Relaxed structures: Sc

Hydrostatic pressure was applied to Sc. The atoms and the lattice relaxed at each pressure.

Sc (P63/mmc), at 1.5 GPa, relaxed in PW91 (SIESTA):
{"group": "P6_3/mmc", "cell": {"a": 3.281, "c": 5.102}, "sites": [["Sc", "2c", "1/3", "2/3", 0.25]]}

Sc (P63/mmc), at 3 GPa, relaxed in PW91 (SIESTA):
{"group": "P6_3/mmc", "cell": {"a": 3.257, "c": 5.057}, "sites": [["Sc", "2c", "1/3", "2/3", 0.25]]}

Sc (P63/mmc), at 4.5 GPa, relaxed in PBEsol (our DFT code):
{"group": "P6_3/mmc", "cell": {"a": 3.206, "c": 4.958}, "sites": [["Sc", "2c", "1/3", "2/3", 0.25]]}

Sc (P63/mmc), at 4.5 GPa, relaxed in PW91 (SIESTA):
{"group": "P6_3/mmc", "cell": {"a": 3.234, "c": 5.021}, "sites": [["Sc", "2c", "1/3", "2/3", 0.25]]}
